Computed properties of MoCoCuAl6 (I4mm)

This crystal was modelled from MoRuCuAl6 (Fmm2; itself made from Al2Cu by substitution) by replacing Ru by Co.

How was it computed?
We optimised the atoms and lattice with plane-wave LDA, keeping the symmetry. For comparison we relaxed it with the machine-learned potential PET-OMat-S and r2SCAN.

Computing times, on virtual CPUs of a shared Intel Xeon (Granite Rapids) server
Method | k-points | One run
LDA | 8×8×8 | 76 s on 1 CPU
r2SCAN | 8×8×8 | 66 s on 1 CPU
PET-OMat-S | n/a | under 1 s on 1 CPU
One run is the wall time to compute the 9-atom cell from scratch, at fixed geometry with those k-points, plus any analysis of its bands, orbitals and charges, which differs between methods.

The density of states is a broadened average over interpolated bands, and can be 20% or more from the value at the Fermi level itself. The properties listed below are for a state with no moment on Co.

Where are the atoms?
The crystal is tetragonal (I4mm). Its primitive cell in extended XYZ format, in Å:
9
Lattice="2.7715 2.7715 0 -2.7715 2.7715 0 2.7715 0 9.2075" pbc="T T T"
Al 1.386 4.157 7.591
Al 1.386 1.386 7.591
Al 1.386 1.386 4.846
Al 1.386 4.157 4.846
Al 1.386 4.157 1.376
Al 1.386 1.386 1.376
Cu 2.772 2.772 9.061
Mo 2.772 2.772 3.076
Co 0 2.772 6.275

What is known of its stability?
At 0 K, PET-OMat-S finds no imaginary vibration in a supercell of 36 atoms.

What does the calculation predict?
Property | LDA | PET-OMat-S | r2SCAN
Formation energy (eV/atom) | −0.075 | −0.049 | −0.028
Volume per atom (Å³) | 15.72 | 16.60 | 16.28
Bulk modulus (GPa) | n/a | 101 | n/a
Density of states at E_F (states/eV per atom) | 0.45 | n/a | 0.44

It has no band gap in LDA, and the states at the Fermi level are mainly Al p, Mo d and Co d.